Computed properties of PuF3 (P63/m)

This crystal was built from PuCl3 (P63/m) by replacing Cl by F.

We optimised the atoms and lattice with plane-wave PBEsol in VASP, keeping the symmetry. For comparison we relaxed it with the machine-learned potential SevenNet-0.

Computing times, on virtual CPUs of a shared Intel Xeon server
Method | k-points | One run
PBEsol (VASP) | 7×7×10 | 88 s on 12 CPUs
r2SCAN (VASP) | 7×7×10 | 8.8 min on 6 CPUs
HSE06 (VASP) | 4×4×6 | 54 min on 16 CPUs
SevenNet-0 | n/a | under 1 s on 1 CPU
One run is the wall time to compute the 8-atom cell from scratch, at fixed geometry with those k-points, plus any analysis of its bands, orbitals and charges, which differs between methods.

PBEsol often misses the gap of magnetic compounds like this one. In compounds of U, Np and Pu the orbital moment opposes the spin and is usually the larger, so a spin moment doesn't compare with a measured moment. A false metallic state tends to favour parallel spins. Real UO2, for one, is an antiferromagnet, and NpO2 and PuO2 have no ordered moment. Spin-orbit coupling is strong in a 5f shell, and a method leaves it out unless its name or settings say otherwise. Energies that count from Pu use its fcc form with parallel spins, and not the stable α phase. PBEsol: Without a Hubbard U, the 5f levels lie too near the Fermi level, and PBEsol's volumes for magnetic 5f compounds are typically 4 to 5% below the measured ones. Bulk PuF3 was computed with parallel spins. At its relaxed geometry under PBEsol, one antiparallel start ends about 25 meV per magnetic atom higher, and no other order was tried.

{"space_group": "P63/m (No. 176)", "abc_angstrom": [6.066, 6.066, 3.768], "angles": [90, 90, 120], "sites": [["F", "6h", 0.4072, 0.0871, 0.25], ["Pu", "2c", 0.3333, 0.6667, 0.25]]}

Property | Method and value
Formation energy (eV/atom) | PBEsol gives −3.643, SevenNet-0 gives −3.649
Spin moment per atom (μB) | PBEsol gives 1.25
Volume per atom (Å³) | PBEsol gives 15.01, SevenNet-0 gives 16.29
Bulk modulus (GPa) | SevenNet-0 gives 51

At 0 K, SevenNet-0 finds no imaginary vibration in a supercell of 64 atoms.